Relaxed structures: Ga4AlP4Sb

Biaxial strain was applied to Ga4AlP4Sb in the (001) plane. Positive strain is tensile. Indices refer to the conventional cell of the ordered crystal (Imm2). The atoms and the rest of the lattice relaxed, so that the only stress is the imposed one.

Ga4AlP4Sb (Imm2), relaxed in PBEsol (our DFT code):
{"group": "Imm2", "cell": {"a": 3.939, "b": 19.76, "c": 5.565}, "sites": [["Al", "2a", 0, 0, 0.0459], ["Ga", "4d", 0, 0.2001, 0.99], ["Ga", "4d", 0, 0.3896, 0.9895], ["P", "4d", 0, 0.1054, 0.2508], ["P", "4d", 0, 0.2957, 0.2485], ["Sb", "2b", 0, 0.5, 0.2467]]}

Ga4AlP4Sb (Imm2), relaxed in LDA (CP2K):
{"group": "Imm2", "cell": {"a": 3.913, "b": 19.612, "c": 5.525}, "sites": [["Al", "2a", 0, 0, 0.956], ["Ga", "4d", 0, 0.2001, 0.0097], ["Ga", "4d", 0, 0.3898, 0.0103], ["P", "4d", 0, 0.1051, 0.7494], ["P", "4d", 0, 0.2957, 0.7515], ["Sb", "2b", 0, 0.5, 0.7521]]}

Ga4AlP4Sb (Imm2), -1% biaxial strain in the (001) plane, relaxed in HSE06 (our DFT code):
{"group": "Imm2", "cell": {"a": 3.916, "b": 19.631, "c": 5.642}, "sites": [["Al", "2a", 0, 0, 0.9554], ["Ga", "4d", 0, 0.2, 0.0099], ["Ga", "4d", 0, 0.3901, 0.0103], ["P", "4d", 0, 0.105, 0.7493], ["P", "4d", 0, 0.2959, 0.7522], ["Sb", "2b", 0, 0.5, 0.7513]]}

Ga4AlP4Sb (Imm2), -1% biaxial strain in the (001) plane, relaxed in PBEsol (our DFT code):
{"group": "Imm2", "cell": {"a": 3.9, "b": 19.563, "c": 5.616}, "sites": [["Al", "2a", 0, 0, 0.0458], ["Ga", "4d", 0, 0.2001, 0.9898], ["Ga", "4d", 0, 0.3896, 0.9896], ["P", "4d", 0, 0.1054, 0.251], ["P", "4d", 0, 0.2956, 0.2483], ["Sb", "2b", 0, 0.5, 0.2468]]}

Ga4AlP4Sb (Imm2), -1% biaxial strain in the (001) plane, relaxed in r2SCAN (our DFT code):
{"group": "Imm2", "cell": {"a": 3.911, "b": 19.607, "c": 5.631}, "sites": [["Al", "2a", 0, 0, 0.0448], ["Ga", "4d", 0, 0.2001, 0.9902], ["Ga", "4d", 0, 0.3899, 0.9896], ["P", "4d", 0, 0.1052, 0.2508], ["P", "4d", 0, 0.2958, 0.2481], ["Sb", "2b", 0, 0.5, 0.2477]]}

Ga4AlP4Sb (Imm2), -1% biaxial strain in the (001) plane, relaxed in LDA (CP2K):
{"group": "Imm2", "cell": {"a": 3.874, "b": 19.417, "c": 5.575}, "sites": [["Al", "2a", 0, 0, 0.044], ["Ga", "4d", 0, 0.2, 0.9901], ["Ga", "4d", 0, 0.3899, 0.9898], ["P", "4d", 0, 0.1051, 0.2508], ["P", "4d", 0, 0.2957, 0.2483], ["Sb", "2b", 0, 0.5, 0.248]]}

Ga4AlP4Sb (Imm2), -2% biaxial strain in the (001) plane, relaxed in HSE06 (our DFT code):
{"group": "Imm2", "cell": {"a": 3.876, "b": 19.433, "c": 5.69}, "sites": [["Al", "2a", 0, 0, 0.0447], ["Ga", "4d", 0, 0.1999, 0.9898], ["Ga", "4d", 0, 0.3901, 0.9898], ["P", "4d", 0, 0.1051, 0.2509], ["P", "4d", 0, 0.2958, 0.2477], ["Sb", "2b", 0, 0.5, 0.2487]]}

Ga4AlP4Sb (Imm2), -2% biaxial strain in the (001) plane, relaxed in PBEsol (our DFT code):
{"group": "Imm2", "cell": {"a": 3.86, "b": 19.365, "c": 5.666}, "sites": [["Al", "2a", 0, 0, 0.0457], ["Ga", "4d", 0, 0.2, 0.9895], ["Ga", "4d", 0, 0.3896, 0.9897], ["P", "4d", 0, 0.1055, 0.2512], ["P", "4d", 0, 0.2956, 0.2482], ["Sb", "2b", 0, 0.5, 0.2469]]}

Ga4AlP4Sb (Imm2), -2% biaxial strain in the (001) plane, relaxed in r2SCAN (our DFT code):
{"group": "Imm2", "cell": {"a": 3.872, "b": 19.408, "c": 5.678}, "sites": [["Al", "2a", 0, 0, 0.0448], ["Ga", "4d", 0, 0.2, 0.99], ["Ga", "4d", 0, 0.3899, 0.9896], ["P", "4d", 0, 0.1053, 0.251], ["P", "4d", 0, 0.2958, 0.248], ["Sb", "2b", 0, 0.5, 0.2478]]}

Ga4AlP4Sb (Imm2), -2% biaxial strain in the (001) plane, relaxed in LDA (CP2K):
{"group": "Imm2", "cell": {"a": 3.835, "b": 19.22, "c": 5.624}, "sites": [["Al", "2a", 0, 0, 0.044], ["Ga", "4d", 0, 0.1999, 0.9899], ["Ga", "4d", 0, 0.3898, 0.9898], ["P", "4d", 0, 0.1052, 0.251], ["P", "4d", 0, 0.2956, 0.2482], ["Sb", "2b", 0, 0.5, 0.2481]]}

Ga4AlP4Sb (Imm2), -3% biaxial strain in the (001) plane, relaxed in HSE06 (our DFT code):
{"group": "Imm2", "cell": {"a": 3.837, "b": 19.235, "c": 5.738}, "sites": [["Al", "2a", 0, 0, 0.0446], ["Ga", "4d", 0, 0.1998, 0.9897], ["Ga", "4d", 0, 0.3901, 0.9899], ["P", "4d", 0, 0.1051, 0.2511], ["P", "4d", 0, 0.2957, 0.2476], ["Sb", "2b", 0, 0.5, 0.2488]]}

Ga4AlP4Sb (Imm2), -3% biaxial strain in the (001) plane, relaxed in PBEsol (our DFT code):
{"group": "Imm2", "cell": {"a": 3.821, "b": 19.167, "c": 5.716}, "sites": [["Al", "2a", 0, 0, 0.9543], ["Ga", "4d", 0, 0.1999, 0.0106], ["Ga", "4d", 0, 0.3896, 0.0102], ["P", "4d", 0, 0.1056, 0.7485], ["P", "4d", 0, 0.2955, 0.752], ["Sb", "2b", 0, 0.5, 0.753]]}

Ga4AlP4Sb (Imm2), -3% biaxial strain in the (001) plane, relaxed in r2SCAN (our DFT code):
{"group": "Imm2", "cell": {"a": 3.832, "b": 19.21, "c": 5.726}, "sites": [["Al", "2a", 0, 0, 0.9552], ["Ga", "4d", 0, 0.2, 0.0101], ["Ga", "4d", 0, 0.3899, 0.0103], ["P", "4d", 0, 0.1053, 0.7488], ["P", "4d", 0, 0.2957, 0.7521], ["Sb", "2b", 0, 0.5, 0.7522]]}

Ga4AlP4Sb (Imm2), -3% biaxial strain in the (001) plane, relaxed in LDA (CP2K):
{"group": "Imm2", "cell": {"a": 3.796, "b": 19.024, "c": 5.673}, "sites": [["Al", "2a", 0, 0, 0.0439], ["Ga", "4d", 0, 0.1998, 0.9897], ["Ga", "4d", 0, 0.3898, 0.9899], ["P", "4d", 0, 0.1052, 0.2512], ["P", "4d", 0, 0.2956, 0.248], ["Sb", "2b", 0, 0.5, 0.2482]]}

Ga4AlP4Sb (Imm2), -3% biaxial strain in the (001) plane, other dimensions held, relaxed in HSE06 (our DFT code):
{"group": "Imm2", "cell": {"a": 3.837, "b": 19.235, "c": 5.593}, "sites": [["Al", "2a", 0, 0, 0.954], ["Ga", "4d", 0, 0.1998, 0.0108], ["Ga", "4d", 0, 0.3899, 0.0102], ["P", "4d", 0, 0.1052, 0.749], ["P", "4d", 0, 0.2955, 0.7519], ["Sb", "2b", 0, 0.5, 0.752]]}

Ga4AlP4Sb (Imm2), -3% biaxial strain in the (001) plane, other dimensions held, relaxed in PBEsol (our DFT code):
{"group": "Imm2", "cell": {"a": 3.821, "b": 19.167, "c": 5.565}, "sites": [["Al", "2a", 0, 0, 0.0472], ["Ga", "4d", 0, 0.1999, 0.9887], ["Ga", "4d", 0, 0.3894, 0.9897], ["P", "4d", 0, 0.1057, 0.2513], ["P", "4d", 0, 0.2953, 0.2485], ["Sb", "2b", 0, 0.5, 0.2462]]}

Ga4AlP4Sb (Imm2), -3% biaxial strain in the (001) plane, other dimensions held, relaxed in r2SCAN (our DFT code):
{"group": "Imm2", "cell": {"a": 3.832, "b": 19.21, "c": 5.583}, "sites": [["Al", "2a", 0, 0, 0.0461], ["Ga", "4d", 0, 0.1999, 0.9894], ["Ga", "4d", 0, 0.3897, 0.9896], ["P", "4d", 0, 0.1054, 0.2511], ["P", "4d", 0, 0.2956, 0.2484], ["Sb", "2b", 0, 0.5, 0.247]]}

Ga4AlP4Sb (Imm2), -3% biaxial strain in the (001) plane, other dimensions held, relaxed in LDA (CP2K):
{"group": "Imm2", "cell": {"a": 3.796, "b": 19.024, "c": 5.525}, "sites": [["Al", "2a", 0, 0, 0.0453], ["Ga", "4d", 0, 0.1998, 0.9891], ["Ga", "4d", 0, 0.3896, 0.9898], ["P", "4d", 0, 0.1053, 0.2511], ["P", "4d", 0, 0.2954, 0.2485], ["Sb", "2b", 0, 0.5, 0.2476]]}
